Relaxed structures: Hf2Ti2CN3

A uniaxial stress strained Hf2Ti2CN3 along [0001]. Positive strain is tensile. Indices refer to the conventional cell of the ordered crystal (R-3m). The atoms and the rest of the lattice relaxed, so that the only stress is the imposed one.

Hf2Ti2CN3 (R-3m), +1.5% uniaxial strain along [0001], relaxed in PBE (VASP):
{"group": "R-3m", "cell": {"a": 3.139, "c": 30.897}, "sites": [["C", "3b", 0, 0, 0.5], ["Hf", "6c", 0, 0, 0.1229], ["N", "3a", 0, 0, 0], ["N", "6c", 0, 0, 0.2545], ["Ti", "6c", 0, 0, 0.3712]]}

Hf2Ti2CN3 (R-3m), +3% uniaxial strain along [0001], relaxed in PBE (VASP):
{"group": "R-3m", "cell": {"a": 3.128, "c": 31.354}, "sites": [["C", "3b", 0, 0, 0.5], ["Hf", "6c", 0, 0, 0.1231], ["N", "3a", 0, 0, 0], ["N", "6c", 0, 0, 0.2544], ["Ti", "6c", 0, 0, 0.3713]]}

Hf2Ti2CN3 (R-3m), +4.5% uniaxial strain along [0001], relaxed in PBE (VASP):
{"group": "R-3m", "cell": {"a": 3.118, "c": 31.811}, "sites": [["C", "3b", 0, 0, 0.5], ["Hf", "6c", 0, 0, 0.1233], ["N", "3a", 0, 0, 0], ["N", "6c", 0, 0, 0.2544], ["Ti", "6c", 0, 0, 0.3714]]}

Hf2Ti2CN3 (R-3m), +4.5% uniaxial strain along [0001], other dimensions held, relaxed in PBE (VASP):
{"group": "R-3m", "cell": {"a": 3.15, "c": 31.811}, "sites": [["C", "3b", 0, 0, 0.5], ["Hf", "6c", 0, 0, 0.1233], ["N", "3a", 0, 0, 0], ["N", "6c", 0, 0, 0.2542], ["Ti", "6c", 0, 0, 0.3713]]}
